Relaxed structures: InGaAsSb

One point defect at a time was put into InGaAsSb: In vacancy (site 2 of 3); In vacancy (site 3 of 3). The perfect cell has 24 atoms. Its lattice was held, and the atoms relaxed.

A neutral In vacancy (site 2 of 3) in InGaAsSb (Pm), 24-atom cell, relaxed in PBEsol (VASP):
23
Lattice="0.0016 -7.4731 4.3159 -0.0016 7.4731 4.3159 -10.5721 -0.0003 -4.3159" pbc="T T T"
Sb -9.829 -1.186 -2.158
In -7.016 -1.111 -2.158
As -9.847 2.533 -0.237
Ga -10.56 -7.29 -0.058
Sb -5.984 -2.56 0.001
Sb -2.669 0.032 0.015
In -7.227 2.375 0.009
Ga -10.561 0.183 0.058
As -9.846 -4.94 0.237
As -6.063 -6.142 2.158
Ga -3.575 -6.122 2.158
As -2.665 -3.771 2.158
Sb -9.902 -1.412 2.158
In -7.086 -1.134 2.158
As -6.073 1.304 2.158
Ga -3.555 1.432 2.158
In -10.542 3.481 2.158
As -2.436 3.698 2.158
Sb -5.984 -2.56 4.315
Sb -2.669 0.032 4.301
In -7.227 2.375 4.307
Ga -3.313 4.842 4.256
Ga -3.311 -2.631 4.376

A neutral In vacancy (site 3 of 3) in InGaAsSb (Pm), 24-atom cell, relaxed in PBEsol (VASP):
23
Lattice="0.0016 -7.4731 4.3159 -0.0016 7.4731 4.3159 -10.5721 -0.0003 -4.3159" pbc="T T T"
Sb -9.748 -1.156 -2.166
In -6.903 -1.059 -2.03
As -9.481 -5.079 0
Sb -6.196 -3.087 0
Sb -2.744 -0.006 0
In -6.975 2.309 0
As -9.68 2.437 0
As -6.136 -5.986 1.934
In -6.903 -1.059 2.03
Ga -3.683 1.355 2.139
In -0.019 3.586 2.081
As -2.705 3.686 2.15
Ga -3.682 -6.118 2.176
As -2.704 -3.787 2.166
Sb -9.748 -1.156 2.166
As -6.138 1.487 2.382
Ga -0.042 -7.26 4.316
Ga -3.392 -2.578 4.316
Sb -6.044 -2.49 4.316
Sb -2.693 0.061 4.316
Ga -0.035 0.156 4.316
Ga -3.53 4.822 4.316
In -0.019 3.586 6.55
